Relaxed structures: ScGa3Al2N6

The amount of C in ScGa3Al2N6 was varied, by putting it in place of one N atom (next to 2 Ga and 2 Sc) in cells of 36, 24 and 12 atoms. In each cell the atoms and the lattice relaxed.

C substituting for N (next to 2 Ga and 2 Sc) in ScGa3Al2N6 (Cm), 5.56% C, spin-polarized, relaxed in r2SCAN (VASP):
36
Lattice="5.8839 -4.8041 -0.0001 5.8839 4.8041 -0.0001 -1.8982 0 7.4154" pbc="T T T"
N 8.507 -1.601 0.77
N 2.597 0 0.754
N 8.507 1.601 0.77
N 5.782 -3.197 1.184
N 5.756 0 1.211
N 5.782 3.197 1.184
Al 6.779 -1.592 1.622
Al 0.883 0 1.638
Al 6.779 1.592 1.622
Al 4.032 -3.206 2.023
Al 4.011 0 2.017
Al 4.032 3.206 2.023
N 3.898 -1.603 3.026
N 9.811 0 3.043
N 3.898 1.603 3.026
N 7.176 -1.601 3.48
N 1.263 0 3.504
N 7.176 1.601 3.48
Ga 2.238 -1.598 4.067
Ga 8.132 0 4.069
Ga 2.238 1.598 4.067
Sc 5.369 -1.602 4.472
Sc 5.369 1.602 4.472
Sc -0.536 0 4.571
N 5.269 -3.166 5.788
C 5.263 0 5.842
N 5.269 3.166 5.788
N 2.526 -1.609 6.05
N 8.484 0 6.043
N 2.526 1.609 6.05
Ga 3.541 -3.188 6.654
Ga 3.489 0 6.67
Ga 3.541 3.188 6.654
Ga 0.826 -1.612 7.058
Ga 6.774 0 7.067
Ga 0.826 1.612 7.058

C substituting for N (next to 2 Ga and 2 Sc) in ScGa3Al2N6 (Cm), 5.56% C, spin-polarized, relaxed in PBEsol (Quantum ESPRESSO):
36
Lattice="5.876 -4.7989 0.0014 5.876 4.7989 0.0014 -1.8938 0 7.4023" pbc="T T T"
N 2.593 0 0.747
N 8.496 -1.599 0.766
N 8.496 1.599 0.766
N 5.773 -3.194 1.176
N 5.747 0 1.202
N 5.773 3.194 1.176
Al 6.766 -1.59 1.619
Al 0.879 0 1.636
Al 6.766 1.59 1.619
Al 4.028 -3.203 2.025
Al 4.006 0 2.018
Al 4.028 3.203 2.025
N 3.896 -1.602 3.034
N 3.896 1.602 3.034
N 9.802 0 3.056
N 7.163 -1.6 3.483
N 1.257 0 3.508
N 7.163 1.6 3.483
Ga 2.232 -1.597 4.066
Ga 8.116 0 4.069
Ga 2.232 1.597 4.066
Sc 5.363 -1.598 4.467
Sc 5.363 1.598 4.467
Sc -0.532 0 4.565
N 5.267 -3.162 5.77
C 5.263 0 5.825
N 5.267 3.162 5.77
N 2.525 -1.608 6.04
N 8.475 0 6.035
N 2.525 1.608 6.04
Ga 3.541 -3.185 6.637
Ga 3.541 3.185 6.637
Ga 3.494 0 6.652
Ga 0.827 -1.61 7.044
Ga 0.827 1.61 7.044
Ga 6.766 0 7.051

C substituting for N (next to 2 Ga and 2 Sc) in ScGa3Al2N6 (Cm), 8.33% C, spin-polarized, relaxed in r2SCAN (VASP):
24
Lattice="-5.898 1.5973 0.0036 0.0031 6.4007 0.0013 1.9054 -3.2009 -7.4308" pbc="T T T"
N -1.372 -1.589 -6.654
N -1.37 1.59 -6.66
N -4.097 0 -6.243
N -4.115 3.196 -6.211
Al -3.096 1.602 -5.798
Al -3.097 4.794 -5.799
Al 0.047 -1.594 -5.407
Al 0.039 1.594 -5.402
N -0.078 0 -4.384
N -0.076 3.198 -4.399
N -2.703 1.601 -3.937
N -2.7 4.795 -3.937
Ga -1.739 3.198 -3.357
Ga -1.75 -0.004 -3.344
Sc -4.51 1.607 -2.926
Sc -4.509 4.787 -2.939
N -4.614 3.204 -1.636
C -4.614 6.39 -1.571
N -1.424 0.007 -1.362
N -1.461 3.188 -1.37
Ga -0.445 1.604 -0.767
Ga -0.485 4.79 -0.742
Ga -3.167 3.198 -0.364
Ga -3.117 6.407 -0.333

C substituting for N (next to 2 Ga and 2 Sc) in ScGa3Al2N6 (Cm), 8.33% C, spin-polarized, relaxed in PBEsol (Quantum ESPRESSO):
24
Lattice="-5.8894 1.5942 0.0022 0.0044 6.3932 0.0007 1.9005 -3.1961 -7.4188" pbc="T T T"
N -1.37 1.587 -6.656
N -1.371 -1.587 -6.649
N -4.094 0 -6.242
N -4.112 3.191 -6.21
Al -3.096 1.6 -5.791
Al -3.096 4.788 -5.792
Al 0.047 -1.592 -5.394
Al 0.037 1.592 -5.39
N -0.077 0.001 -4.363
N -0.074 3.195 -4.379
N -2.704 1.6 -3.923
N -2.701 4.79 -3.925
Ga -1.753 -0.004 -3.33
Ga -1.739 3.196 -3.346
Sc -4.503 1.605 -2.922
Sc -4.503 4.783 -2.935
N -4.605 3.201 -1.644
C -4.601 6.382 -1.579
N -1.42 0.006 -1.359
N -1.458 3.184 -1.369
Ga -0.442 1.602 -0.772
Ga -0.475 4.782 -0.747
Ga -3.162 3.193 -0.37
Ga -3.112 6.397 -0.339

C substituting for N (next to 2 Ga and 2 Sc) in ScGa3Al2N6 (Cm), 16.7% C, relaxed in r2SCAN (VASP):
12
Lattice="0 -3.1546 0 -5.9613 1.5773 0.009 1.9343 0 -7.5342" pbc="T T T"
N -1.366 -1.577 -6.718
N -4.158 0 -6.298
Al -3.11 -1.577 -5.888
Al 0.048 -1.577 -5.481
N -0.078 0 -4.441
N -2.706 -1.577 -4.018
Ga -1.739 0 -3.383
Sc -4.52 -1.577 -3.063
C -4.686 0 -1.58
N -1.494 0 -1.378
Ga -0.49 -1.577 -0.751
Ga -3.188 0 -0.34

C substituting for N (next to 2 Ga and 2 Sc) in ScGa3Al2N6 (Cm), 16.7% C, relaxed in PBEsol (Quantum ESPRESSO):
12
Lattice="0 -3.1502 0 -5.9491 1.5751 0.0067 1.9275 0 -7.5235" pbc="T T T"
N -1.364 -1.575 -6.715
N -4.155 0 -6.301
Al -3.109 -1.575 -5.883
Al 0.046 -1.575 -5.469
N -0.078 0 -4.421
N -2.709 -1.575 -4.007
Ga -1.743 0 -3.371
Sc -4.513 -1.575 -3.059
C -4.67 0 -1.589
N -1.489 0 -1.378
Ga -0.485 -1.575 -0.756
Ga -3.181 0 -0.344

C substituting for N (next to 2 Ga and 2 Sc) in ScGa3Al2N6 (Cm), 16.7% C, relaxed in SCAN (GPAW):
12
Lattice="0 -3.1657 0 -5.9773 1.5828 0.0077 1.9378 0 -7.5635" pbc="T T T"
N -1.374 -1.583 -6.728
N -4.168 0 -6.319
Al -3.122 -1.583 -5.91
Al 0.05 -1.583 -5.499
N -0.065 0 -4.459
N -2.732 -1.583 -4.04
Ga -1.747 0 -3.394
Sc -4.534 -1.583 -3.083
C -4.694 0 -1.612
N -1.499 0 -1.388
Ga -0.49 -1.583 -0.749
Ga -3.195 0 -0.338
